Monoclinic Ba6Au3Sb2As from first principles

Ba6Au3Sb2As was modelled from Ba2AuSb (Fm-3m) by replacing 33.3% of the Sb by As in an ordered pattern, then rearranging the As and Sb atoms into a pattern of space group C2/c.

Method
We optimised the atoms and lattice with plane-wave HSE06 in our DFT code, keeping the symmetry. For comparison we relaxed it with r2SCAN (our DFT code) and the machine-learned potential PET-OMat-S.

Computing times, on virtual CPUs of a shared AMD EPYC server
Method | k-points | One run
HSE06 (our DFT code) | 3×3×3 | 4.9 min on 8 CPUs
r2SCAN (our DFT code) | 3×3×3 | 2.7 min on 2 CPUs
HISS (our DFT code) | 2×2×2 | 77 s on 4 CPUs
PET-OMat-S | n/a | under 1 s on 1 CPU
One run is the wall time to compute the 24-atom cell from scratch, at fixed geometry with those k-points, plus any analysis of its bands, orbitals and charges, which differs between methods.

Spin-orbit coupling is left out of the properties listed below, though the crystal holds Sb.

Structure
{"space_group": "C2/c (No. 15)", "abc_angstrom": [10.007, 17.36, 10.004], "angles": [90, 109.41, 90], "sites": [["As", "4e", 0, 0.0825, 0.75], ["Sb", "4e", 0, 0.5837, 0.25], ["Sb", "4e", 0, 0.2497, 0.25], ["Ba", "8f", 0.1183, 0.0794, 0.1193], ["Ba", "8f", 0.1352, 0.4172, 0.1288], ["Ba", "8f", 0.1218, 0.2458, 0.6276], ["Au", "8f", 0.2438, 0.5859, 0.0036], ["Au", "4c", 0.25, 0.25, 0]]}

Properties
Property | HSE06 | r2SCAN | PET-OMat-S
Band gap (eV) | 0.96 | 0.88 | n/a
Formation energy (eV/atom) | −1.039 | −1.124 | −0.935
Volume per atom (Å³) | 34.15 | 34.03 | 34.98
Bulk modulus (GPa) | n/a | n/a | 31

In HSE06 the gap is indirect. PBEsol in our DFT code disagrees on the band gap, giving 0.52 eV. Local-orbital optB88-vdW in the program CP2K disagrees on the band gap, giving 0.55 eV.

Stability
At 0 K, PBEsol in our DFT code finds no imaginary vibration at the zone centre.